Relaxed structures: BaMnSb2

Biaxial strain was applied to BaMnSb2 in the (100) plane. Positive strain is tensile. The atoms and the rest of the lattice relaxed, so that the only stress is the imposed one.

BaMnSb2 (I4/mmm), -2.4% biaxial strain in the (100) plane, spin-polarized, relaxed in PBEsol (VASP):
{"group": "Immm", "cell": {"a": 4.273, "b": 4.453, "c": 23.422}, "sites": [["Ba", "4i", 0, 0, 0.1161], ["Mn", "4j", 0, 0.5, 0.2519], ["Sb", "2b", 0, 0.5, 0.5], ["Sb", "2d", 0, 0.5, 0], ["Sb", "4i", 0, 0, 0.3156]]}

BaMnSb2 (I4/mmm), -1.2% biaxial strain in the (100) plane, spin-polarized, relaxed in PBEsol (VASP):
{"group": "Immm", "cell": {"a": 4.326, "b": 4.417, "c": 23.71}, "sites": [["Ba", "4j", 0, 0.5, 0.3845], ["Mn", "4i", 0, 0, 0.2491], ["Sb", "2a", 0, 0, 0], ["Sb", "2c", 0, 0, 0.5], ["Sb", "4j", 0, 0.5, 0.1848]]}

BaMnSb2 (I4/mmm), +1.2% biaxial strain in the (100) plane, spin-polarized, relaxed in PBEsol (VASP):
{"group": "Immm", "cell": {"a": 4.339, "b": 4.431, "c": 24.286}, "sites": [["Ba", "4j", 0, 0.5, 0.1145], ["Mn", "4i", 0, 0, 0.251], ["Sb", "2a", 0, 0, 0], ["Sb", "2c", 0, 0, 0.5], ["Sb", "4j", 0, 0.5, 0.3144]]}

BaMnSb2 (I4/mmm), +2.4% biaxial strain in the (100) plane, spin-polarized, relaxed in PBEsol (VASP):
{"group": "Immm", "cell": {"a": 4.304, "b": 4.483, "c": 24.574}, "sites": [["Ba", "4i", 0, 0, 0.3859], ["Mn", "4j", 0, 0.5, 0.2483], ["Sb", "2b", 0, 0.5, 0.5], ["Sb", "2d", 0, 0.5, 0], ["Sb", "4i", 0, 0, 0.1861]]}

BaMnSb2 (I4/mmm), +2.4% biaxial strain in the (100) plane, other dimensions held, spin-polarized, relaxed in PBEsol (VASP):
{"group": "Immm", "cell": {"a": 4.378, "b": 4.483, "c": 24.574}, "sites": [["Ba", "4j", 0, 0.5, 0.1141], ["Mn", "4i", 0, 0, 0.251], ["Sb", "2a", 0, 0, 0], ["Sb", "2c", 0, 0, 0.5], ["Sb", "4j", 0, 0.5, 0.3135]]}
